Relaxed structures: Ru2Al3

In Ru2Al3, one Al atom in 15 (next to 9 Al and 5 Ru) was replaced by Zn, Ge or Pb. All runs used one cell of 25 atoms, in which the atoms and the lattice relaxed.

Zn substituting for Al (next to 9 Al and 5 Ru) in Ru2Al3 (I4/mmm), 1 in 15, relaxed in PBEsol (Quantum ESPRESSO):
{"group": "I4", "cell": {"a": 6.86, "c": 14.265}, "sites": [["Al", "2a", 0, 0, 0.2053], ["Al", "2a", 0, 0, 0.4007], ["Al", "8c", 0.0985, 0.6986, 0.0934], ["Al", "8c", 0.0993, 0.6982, 0.9003], ["Al", "8c", 0.0994, 0.7048, 0.7055], ["Ru", "2a", 0, 0, 0.0065], ["Ru", "2a", 0, 0, 0.7998], ["Ru", "8c", 0.0996, 0.6992, 0.2933], ["Ru", "8c", 0.1007, 0.7006, 0.5044], ["Zn", "2a", 0, 0, 0.6002]]}

Ge substituting for Al (next to 9 Al and 5 Ru) in Ru2Al3 (I4/mmm), 1 in 15, relaxed in PBEsol (Quantum ESPRESSO):
{"group": "I4", "cell": {"a": 6.878, "c": 14.22}, "sites": [["Al", "2a", 0, 0, 0.4065], ["Al", "2a", 0, 0, 0.598], ["Al", "8c", 0.0959, 0.7029, 0.2941], ["Al", "8c", 0.0992, 0.7, 0.0997], ["Al", "8c", 0.1, 0.6988, 0.9058], ["Ge", "2a", 0, 0, 0.797], ["Ru", "2a", 0, 0, 0.2029], ["Ru", "2a", 0, 0, 0.9932], ["Ru", "8c", 0.0981, 0.7038, 0.7068], ["Ru", "8c", 0.1007, 0.6999, 0.4943]]}

Pb substituting for Al (next to 9 Al and 5 Ru) in Ru2Al3 (I4/mmm), 1 in 15, relaxed in PBEsol (Quantum ESPRESSO):
{"group": "I4", "cell": {"a": 6.914, "c": 14.499}, "sites": [["Al", "2a", 0, 0, 0.4063], ["Al", "2a", 0, 0, 0.5973], ["Al", "8c", 0.0975, 0.7031, 0.2912], ["Al", "8c", 0.0988, 0.7015, 0.0998], ["Al", "8c", 0.1027, 0.6879, 0.9109], ["Pb", "2a", 0, 0, 0.8028], ["Ru", "2a", 0, 0, 0.2033], ["Ru", "2a", 0, 0, 0.9963], ["Ru", "8c", 0.101, 0.6955, 0.7011], ["Ru", "8c", 0.103, 0.7015, 0.4954]]}
